Relaxed structures: TeI

In a sheet of TeI, one I atom in 16 (2-fold site) was replaced by Cl or Se. All runs used one cell of 32 atoms, in which the atoms and the in-plane lattice relaxed.

A sheet of TeI, relaxed in PBE+D3(BJ) (GPAW):
32
Lattice="8.0664 -9.8556 0 8.032 9.8837 0 0 0 17.593" pbc="T T F"
I 10.07 -5.1 6.535
I 6.045 -4.741 6.535
I 6.039 -1.188 6.451
I 14.088 -1.174 6.451
I 2.01 1.202 6.451
I 10.059 1.216 6.451
I 10.053 4.769 6.535
I 6.028 5.128 6.535
Te 2.016 -2.342 6.781
Te 10.066 -2.328 6.781
Te 6.033 2.356 6.781
Te 14.082 2.37 6.781
Te 8.013 -7.925 8.796
Te 3.978 -1.924 8.796
Te 8.103 -1.917 8.796
Te 12.027 -1.91 8.796
Te 4.072 1.938 8.796
Te 7.995 1.945 8.796
Te 12.121 1.952 8.796
Te 8.086 7.953 8.796
Te 2.016 -2.342 10.812
Te 10.066 -2.328 10.812
Te 6.033 2.356 10.812
Te 14.082 2.37 10.812
I 10.07 -5.1 11.058
I 6.045 -4.741 11.058
I 6.039 -1.188 11.142
I 14.088 -1.174 11.142
I 2.01 1.202 11.142
I 10.059 1.216 11.142
I 10.053 4.769 11.058
I 6.028 5.128 11.058

Cl substituting for I (2-fold site) in a sheet of TeI, 1 in 16, relaxed in PBE+D3(BJ) (GPAW):
32
Lattice="8.04 -9.8137 0 8.0057 9.8417 0 0 0 17.593" pbc="T T F"
I 6.026 -4.833 6.439
I 6.019 -1.185 6.409
I 1.975 1.2 6.436
I 10.055 1.214 6.436
I 10.055 -5.085 6.516
I 10.003 4.742 6.516
I 6.008 5.188 6.589
Te 1.954 -2.327 6.752
Te 10.088 -2.312 6.752
Te 14.036 2.255 6.803
Te 6.013 2.418 6.766
Cl 14.042 -1.149 6.867
Te 3.947 -1.913 8.734
Te 8.094 -1.905 8.734
Te 7.993 -7.907 8.816
Te 12.025 -1.891 8.804
Te 4.056 1.948 8.777
Te 12.075 1.927 8.816
Te 7.971 1.955 8.777
Te 8.022 7.929 8.804
Te 1.998 -2.324 10.778
Te 10.044 -2.31 10.778
Te 6.013 2.343 10.796
Te 14.036 2.364 10.83
I 10.036 -5.084 11.041
I 6.025 -4.702 11.022
I 10.022 4.744 11.041
I 6.019 -1.191 11.068
I 6.008 5.109 11.095
I 14.042 -1.171 11.191
I 2.052 1.193 11.152
I 9.978 1.207 11.152

Se substituting for I (2-fold site) in a sheet of TeI, 1 in 16, spin-polarized, relaxed in PBE+D3(BJ) (GPAW):
32
Lattice="7.9913 -9.8023 0 7.957 9.8301 0 0 0 17.593" pbc="T T F"
I 10.036 -4.994 6.317
I 5.982 -0.957 6.294
I 9.9 4.822 6.317
I 1.919 1.249 6.453
I 10.038 1.263 6.453
Te 1.904 -2.24 6.624
Te 10.065 -2.226 6.624
I 5.989 -4.891 6.801
Se 13.956 -0.968 6.824
Te 5.977 2.351 6.817
Te 13.951 2.061 6.899
I 5.972 5.167 7.116
Te 12.064 -1.764 8.631
Te 7.86 8.045 8.631
Te 3.877 -1.873 8.67
Te 8.091 -1.865 8.67
Te 4.02 1.887 8.836
Te 7.935 1.893 8.836
Te 7.969 -7.972 8.927
Te 11.977 1.851 8.927
I 10.008 -5.09 10.703
Te 2.068 -2.327 10.746
Te 9.901 -2.313 10.746
I 9.928 4.726 10.703
Te 5.977 2.251 10.856
Te 13.951 2.299 10.944
I 5.983 -1.237 10.977
I 13.957 -1.187 11.142
I 5.989 -4.756 11.178
I 2.085 1.111 11.248
I 9.873 1.124 11.248
I 5.972 5.006 11.327
